Relaxed structures: MgMo2Si2

One point defect at a time was put into MgMo2Si2: Mo vacancy; Mg-on-Mo antisite; O interstitial. The perfect cell has 30 atoms. Its lattice was held, and the atoms relaxed.

MgMo2Si2 (P4/mbm), relaxed in r2SCAN:
{"group": "P4/mbm", "cell": {"a": 6.605, "c": 3.323}, "sites": [["Mg", "2a", 0, 0, 0], ["Mo", "4h", 0.1668, 0.6668, 0.5], ["Si", "4g", 0.1284, 0.3716, 0]]}

A neutral Mo vacancy in MgMo2Si2 (P4/mbm), 30-atom cell, relaxed in r2SCAN:
{"group": "Amm2", "cell": {"a": 9.97, "b": 9.341, "c": 9.341}, "sites": [["Mg", "4e", 0.5, 0.2493, 0.7492], ["Mg", "8f", 0.1637, 0.2486, 0.2515], ["Mo", "2a", 0, 0, 0.3336], ["Mo", "4c", 0.3303, 0, 0.667], ["Mo", "4c", 0.3328, 0, 0.333], ["Mo", "4d", 0, 0.166, 0.0014], ["Mo", "8f", 0.3318, 0.1671, 0.9991], ["Si", "2b", 0.5, 0, 0.1288], ["Si", "2b", 0.5, 0, 0.8733], ["Si", "4c", 0.1556, 0, 0.8644], ["Si", "4c", 0.166, 0, 0.1249], ["Si", "4e", 0.5, 0.1291, 0.4988], ["Si", "8f", 0.1607, 0.1258, 0.5047]]}

A neutral Mo vacancy in MgMo2Si2 (P4/mbm), 30-atom cell, relaxed in PBEsol:
{"group": "Amm2", "cell": {"a": 9.899, "b": 9.335, "c": 9.335}, "sites": [["Mg", "4e", 0.5, 0.2494, 0.7491], ["Mg", "8f", 0.1632, 0.2485, 0.2518], ["Mo", "2a", 0, 0, 0.3328], ["Mo", "4c", 0.3302, 0, 0.6666], ["Mo", "4c", 0.3326, 0, 0.3335], ["Mo", "4d", 0, 0.1652, 0.0017], ["Mo", "8f", 0.3316, 0.1667, 0.9987], ["Si", "2b", 0.5, 0, 0.1292], ["Si", "2b", 0.5, 0, 0.8726], ["Si", "4c", 0.1545, 0, 0.8627], ["Si", "4c", 0.1666, 0, 0.1254], ["Si", "4e", 0.5, 0.1297, 0.4988], ["Si", "8f", 0.1593, 0.1261, 0.5055]]}

A neutral Mg-on-Mo antisite in MgMo2Si2 (P4/mbm), 30-atom cell, relaxed in r2SCAN:
{"group": "Amm2", "cell": {"a": 9.97, "b": 9.341, "c": 9.341}, "sites": [["Mg", "2a", 0, 0, 0.6706], ["Mg", "4e", 0.5, 0.2491, 0.7497], ["Mg", "8f", 0.1653, 0.2492, 0.749], ["Mo", "2a", 0, 0, 0.3352], ["Mo", "4c", 0.3314, 0, 0.6661], ["Mo", "4c", 0.3343, 0, 0.332], ["Mo", "4d", 0, 0.1663, 0.0017], ["Mo", "8f", 0.3341, 0.1661, 0.0014], ["Si", "2b", 0.5, 0, 0.1291], ["Si", "2b", 0.5, 0, 0.8733], ["Si", "4c", 0.1648, 0, 0.1293], ["Si", "4c", 0.1686, 0, 0.8758], ["Si", "4e", 0.5, 0.1289, 0.4987], ["Si", "8f", 0.1687, 0.1291, 0.4959]]}

A neutral Mg-on-Mo antisite in MgMo2Si2 (P4/mbm), 30-atom cell, relaxed in PBEsol:
{"group": "Amm2", "cell": {"a": 9.899, "b": 9.335, "c": 9.335}, "sites": [["Mg", "2a", 0, 0, 0.6704], ["Mg", "4e", 0.5, 0.249, 0.7496], ["Mg", "8f", 0.1654, 0.2491, 0.749], ["Mo", "2a", 0, 0, 0.3356], ["Mo", "4c", 0.3317, 0, 0.6651], ["Mo", "4c", 0.3342, 0, 0.3323], ["Mo", "4d", 0, 0.1657, 0.0017], ["Mo", "8f", 0.334, 0.1654, 0.0017], ["Si", "2b", 0.5, 0, 0.1297], ["Si", "2b", 0.5, 0, 0.8725], ["Si", "4c", 0.1647, 0, 0.13], ["Si", "4c", 0.1689, 0, 0.8752], ["Si", "4e", 0.5, 0.1295, 0.4985], ["Si", "8f", 0.1686, 0.1298, 0.496]]}

A neutral O interstitial in MgMo2Si2 (P4/mbm), 30-atom cell, relaxed in r2SCAN:
31
Lattice="6.6054 0 0 0 6.6054 0 0 0 9.9702" pbc="T T T"
Si 4.188 0.819 0.008
Mg 0.015 0.026 0.065
Si 0.862 2.449 0.055
Mo 2.23 1.052 1.662
Mo 5.529 2.227 1.662
O 3.677 3.405 1.662
Mo 1.05 4.457 1.662
Mo 4.38 5.491 1.662
Mg 0.015 0.026 3.258
Si 4.188 0.819 3.315
Si 0.862 2.449 3.268
Si 2.451 5.779 3.33
Si 5.825 4.183 3.368
Mg 3.315 3.302 3.538
Mo 2.226 1.116 4.985
Mo 5.522 2.215 4.983
Mo 1.131 4.404 4.993
Mo 4.413 5.503 4.99
Mg 0.017 0.005 6.647
Si 4.171 0.859 6.647
Si 0.865 2.456 6.647
Mg 3.322 3.31 6.647
Si 5.778 4.155 6.647
Si 2.47 5.774 6.647
Mo 2.226 1.116 8.309
Mo 5.522 2.215 8.31
Mo 1.131 4.404 8.301
Mo 4.413 5.503 8.303
Mg 3.315 3.302 9.756
Si 5.825 4.183 9.925
Si 2.451 5.779 9.963

A neutral O interstitial in MgMo2Si2 (P4/mbm), 30-atom cell, relaxed in PBEsol:
31
Lattice="6.6006 0 0 0 6.6006 0 0 0 9.8989" pbc="T T T"
Mg 0.006 0.018 0.017
Si 0.872 2.438 0.034
Mo 2.206 1.045 1.65
Mo 5.565 2.152 1.65
O 3.93 3.504 1.65
Mo 1.021 4.431 1.65
Mo 4.362 5.566 1.65
Mg 0.006 0.018 3.282
Si 4.173 0.841 3.305
Si 0.872 2.438 3.266
Si 5.802 4.175 3.332
Si 2.437 5.761 3.306
Mg 3.293 3.298 3.462
Mo 5.518 2.22 4.948
Mo 2.219 1.1 4.956
Mo 1.112 4.395 4.959
Mo 4.399 5.499 4.951
Mg 0.011 0.002 6.599
Si 4.168 0.858 6.599
Si 0.863 2.45 6.599
Mg 3.312 3.303 6.599
Si 5.759 4.157 6.599
Si 2.459 5.757 6.599
Mo 2.219 1.1 8.243
Mo 1.112 4.395 8.239
Mo 4.399 5.499 8.248
Mo 5.518 2.22 8.25
Mg 3.293 3.298 9.737
Si 4.173 0.841 9.893
Si 5.802 4.175 9.867
Si 2.437 5.761 9.893
